Relaxed structures: RbICl2

In RbICl2, every Rb atom was replaced by Li, Na or K. Each began in the structure of RbICl2, and the atoms and the lattice relaxed within its symmetry.

RbICl2 (R-3m), relaxed in HSE06 (our DFT code):
{"group": "R-3m", "cell": {"a": 6.275, "c": 12.426}, "sites": [["Cl", "6c", 0, 0, 0.2956], ["I", "3b", 0, 0, 0.5], ["Rb", "3a", 0, 0, 0]]}

RbICl2 (R-3m), relaxed in LDA (GPAW):
{"group": "R-3m", "cell": {"a": 5.808, "c": 12.075}, "sites": [["Cl", "6c", 0, 0, 0.2904], ["I", "3b", 0, 0, 0.5], ["Rb", "3a", 0, 0, 0]]}

RbICl2 (R-3m), relaxed in rMS-RPBEl (VASP):
{"group": "R-3m", "cell": {"a": 6.782, "c": 12.864}, "sites": [["Cl", "6c", 0, 0, 0.3004], ["I", "3b", 0, 0, 0.5], ["Rb", "3a", 0, 0, 0]]}

RbICl2 (R-3m), relaxed in HSE03 (VASP):
{"group": "R-3m", "cell": {"a": 6.27, "c": 12.424}, "sites": [["Cl", "6c", 0, 0, 0.2959], ["I", "3b", 0, 0, 0.5], ["Rb", "3a", 0, 0, 0]]}

LiICl2 (R-3m), unstable to distortion according to a learned potential, relaxed in HSE06 (our DFT code):
{"group": "R-3m", "cell": {"a": 7.539, "c": 9.514}, "sites": [["Cl", "6c", 0, 0, 0.2335], ["I", "3b", 0, 0, 0.5], ["Li", "3a", 0, 0, 0]]}

LiICl2 (R-3m), unstable to distortion according to a learned potential, relaxed in PBEsol (our DFT code) (doubtful: it relaxed to a cell whose proportions differ from the given one's by over 8%):
{"group": "R-3m", "cell": {"a": 6.942, "c": 9.562}, "sites": [["Cl", "6c", 0, 0, 0.2352], ["I", "3b", 0, 0, 0.5], ["Li", "3a", 0, 0, 0]]}

LiICl2 (R-3m), unstable to distortion according to a learned potential, relaxed in r2SCAN (our DFT code) (doubtful: it relaxed to a cell whose proportions differ from the given one's by over 8%):
{"group": "R-3m", "cell": {"a": 7.041, "c": 9.619}, "sites": [["Cl", "6c", 0, 0, 0.2348], ["I", "3b", 0, 0, 0.5], ["Li", "3a", 0, 0, 0]]}

LiICl2 (R-3m), unstable to distortion according to a learned potential, relaxed in rMS-RPBEl (VASP) (doubtful: it relaxed to a cell whose proportions differ from the given one's by over 8%):
{"group": "R-3m", "cell": {"a": 8.782, "c": 9.591}, "sites": [["Cl", "6c", 0, 0, 0.2331], ["I", "3b", 0, 0, 0.5], ["Li", "3a", 0, 0, 0]]}

LiICl2 (R-3m), unstable to distortion according to a learned potential, relaxed in HSE03 (VASP):
{"group": "R-3m", "cell": {"a": 7.46, "c": 9.514}, "sites": [["Cl", "6c", 0, 0, 0.234], ["I", "3b", 0, 0, 0.5], ["Li", "3a", 0, 0, 0]]}

NaICl2 (R-3m), unstable to distortion according to a learned potential, relaxed in HSE06 (our DFT code):
{"group": "R-3m", "cell": {"a": 5.654, "c": 13.904}, "sites": [["Cl", "6c", 0, 0, 0.317], ["I", "3b", 0, 0, 0.5], ["Na", "3a", 0, 0, 0]]}

NaICl2 (R-3m), unstable to distortion according to a learned potential, relaxed in PBEsol (our DFT code):
{"group": "R-3m", "cell": {"a": 5.514, "c": 13.46}, "sites": [["Cl", "6c", 0, 0, 0.3105], ["I", "3b", 0, 0, 0.5], ["Na", "3a", 0, 0, 0]]}

NaICl2 (R-3m), unstable to distortion according to a learned potential, relaxed in r2SCAN (our DFT code):
{"group": "R-3m", "cell": {"a": 5.597, "c": 13.73}, "sites": [["Cl", "6c", 0, 0, 0.313], ["I", "3b", 0, 0, 0.5], ["Na", "3a", 0, 0, 0]]}

NaICl2 (R-3m), unstable to distortion according to a learned potential, relaxed in HSE03 (VASP):
{"group": "R-3m", "cell": {"a": 5.649, "c": 13.88}, "sites": [["Cl", "6c", 0, 0, 0.3169], ["I", "3b", 0, 0, 0.5], ["Na", "3a", 0, 0, 0]]}

KICl2 (R-3m), unstable to distortion according to a learned potential, relaxed in HSE06 (our DFT code):
{"group": "R-3m", "cell": {"a": 6.045, "c": 12.879}, "sites": [["Cl", "6c", 0, 0, 0.3028], ["I", "3b", 0, 0, 0.5], ["K", "3a", 0, 0, 0]]}

KICl2 (R-3m), unstable to distortion according to a learned potential, relaxed in r2SCAN (our DFT code):
{"group": "R-3m", "cell": {"a": 5.946, "c": 12.769}, "sites": [["Cl", "6c", 0, 0, 0.2995], ["I", "3b", 0, 0, 0.5], ["K", "3a", 0, 0, 0]]}

KICl2 (R-3m), unstable to distortion according to a learned potential, relaxed in LDA (GPAW):
{"group": "R-3m", "cell": {"a": 5.605, "c": 12.518}, "sites": [["Cl", "6c", 0, 0, 0.2976], ["I", "3b", 0, 0, 0.5], ["K", "3a", 0, 0, 0]]}

KICl2 (R-3m), unstable to distortion according to a learned potential, relaxed in HSE03 (VASP):
{"group": "R-3m", "cell": {"a": 6.041, "c": 12.846}, "sites": [["Cl", "6c", 0, 0, 0.3025], ["I", "3b", 0, 0, 0.5], ["K", "3a", 0, 0, 0]]}

KICl2 (R-3m), held on the lattice of RbICl2, relaxed in HSE06 (our DFT code):
{"group": "R-3m", "cell": {"a": 6.269, "c": 12.462}, "sites": [["Cl", "6c", 0, 0, 0.296], ["I", "3b", 0, 0, 0.5], ["K", "3a", 0, 0, 0]]}

KICl2 (R-3m), held on the lattice of RbICl2, relaxed in PBEsol (our DFT code):
{"group": "R-3m", "cell": {"a": 6.019, "c": 12.434}, "sites": [["Cl", "6c", 0, 0, 0.2954], ["I", "3b", 0, 0, 0.5], ["K", "3a", 0, 0, 0]]}

KICl2 (R-3m), held on the lattice of RbICl2, relaxed in r2SCAN (our DFT code):
{"group": "R-3m", "cell": {"a": 6.144, "c": 12.399}, "sites": [["Cl", "6c", 0, 0, 0.2934], ["I", "3b", 0, 0, 0.5], ["K", "3a", 0, 0, 0]]}

KICl2 (R-3m), held on the lattice of RbICl2, relaxed in rMS-RPBEl (VASP):
{"group": "R-3m", "cell": {"a": 6.744, "c": 13.013}, "sites": [["Cl", "6c", 0, 0, 0.3025], ["I", "3b", 0, 0, 0.5], ["K", "3a", 0, 0, 0]]}

KICl2 (R-3m), held on the lattice of RbICl2, relaxed in HSE03 (VASP):
{"group": "R-3m", "cell": {"a": 6.266, "c": 12.441}, "sites": [["Cl", "6c", 0, 0, 0.2959], ["I", "3b", 0, 0, 0.5], ["K", "3a", 0, 0, 0]]}
